Ag4Ga7Al (Amm2)

This crystal was built from Au4Ga7Al (Amm2; itself made from AuGa2 by substitution) by replacing Au by Ag.

We optimised the atoms and lattice with plane-wave PBEsol in GPAW, keeping the symmetry. For comparison we relaxed it with the machine-learned potential PET-OMat-S.

Computing times, on virtual CPUs of a shared server
Method | k-points | One run
PBEsol (GPAW) | 7×4×4 | 2.4 min on 4 CPUs
rSCAN (GPAW) | 7×4×4 | 9.2 min on 8 CPUs
PET-OMat-S | n/a | under 1 s on 1 CPU
One run is the wall time to compute the 12-atom cell from scratch, at fixed geometry with those k-points, plus any analysis of its bands, orbitals and charges, which differs between methods.

The density of states is a broadened average over interpolated bands, and can be 20% or more from the value at the Fermi level itself.

The crystal is orthorhombic (Amm2). Its primitive cell in extended XYZ format, in Å:
12
Lattice="4.2563 0 0 0 -4.2345 -6.2849 0 4.2345 -6.2849" pbc="T T T"
Al 2.128 0 -7.92
Ga 2.128 0 -10.927
Ga 0 -2.149 -7.862
Ga 0 -2.067 -4.709
Ga 0 2.149 -7.862
Ga 0 2.067 -4.709
Ga 2.128 0 -4.809
Ga 2.128 0 -1.482
Ag 0 0 -12.493
Ag 2.128 2.055 -3.133
Ag 2.128 -2.055 -3.133
Ag 0 0 -6.379

At 0 K, PET-OMat-S finds no imaginary vibration in a supercell of 24 atoms.

Formation energy (eV/atom): PBEsol gives −0.014, PET-OMat-S gives 0.013
Volume per atom (Å³): PBEsol gives 18.88, PET-OMat-S gives 20.06
Bulk modulus (GPa): PET-OMat-S gives 64
Density of states within 0.4 eV of E_F (states/eV per atom): PBEsol gives 0.32

It has no band gap in PBEsol.